Relaxed structures from a DFT study of Ga on Si's site in Si (Fd-3m)

They can include metastable forms and reference structures, such as a clean host or a free molecule. Learned potentials proposed many of the starting structures, and made any amorphous part.

A periodic cell (GaSi53, charge -1), relaxed in DD-RSH-CAM:
54
Lattice="8.1665 -8.1665 0 8.1665 0 8.1665 0 -8.1665 8.1665" pbc="T T T"
Si 7.472 -6.108 2.043
Si 4.764 -3.403 2.036
Si 2.058 -0.694 2.043
Si 8.868 -10.206 3.4
Si 6.128 -7.464 3.401
Si 3.402 -4.762 3.412
Si 7.49 -8.844 4.743
Si 10.207 -6.126 4.745
Si 4.763 -6.134 4.762
Si 2.031 -3.402 4.764
Si 7.496 -3.401 4.761
Si 4.766 -0.669 4.763
Si 8.865 -12.932 6.128
Si 6.129 -10.203 6.12
Si 11.574 -10.211 6.127
Si 3.403 -7.468 6.127
Si 8.846 -7.484 6.121
Si 6.121 -4.76 6.126
Si 7.485 -11.575 7.476
Si 4.756 -8.848 7.477
Si 10.209 -8.845 7.48
Si 2.05 -6.118 7.472
Si 7.486 -6.123 7.482
Si 12.938 -6.121 7.477
Si 4.764 -3.403 7.496
Si 10.213 -3.394 7.476
Si 7.479 -0.687 7.467
Si 11.565 -12.935 8.829
Si 8.845 -10.211 8.846
Si 14.296 -10.201 8.825
Si 6.12 -7.488 8.846
Si 11.574 -7.483 8.846
Si 8.851 -4.758 8.846
Ga 8.847 -15.652 8.854
Si 6.12 -12.924 8.862
Si 3.41 -10.214 8.864
Si 10.207 -11.579 10.2
Si 7.487 -8.846 10.205
Si 12.945 -8.842 10.199
Si 4.753 -6.126 10.2
Si 10.209 -6.124 10.205
Si 7.489 -3.388 10.198
Si 11.569 -15.671 11.568
Si 8.829 -12.931 11.568
Si 14.294 -12.93 11.559
Si 6.124 -10.207 11.577
Si 11.57 -10.204 11.559
Si 8.848 -7.486 11.577
Si 12.932 -11.567 12.918
Si 10.213 -8.85 12.932
Si 7.484 -6.12 12.931
Si 14.293 -15.667 14.293
Si 11.568 -12.932 14.286
Si 8.831 -10.208 14.292
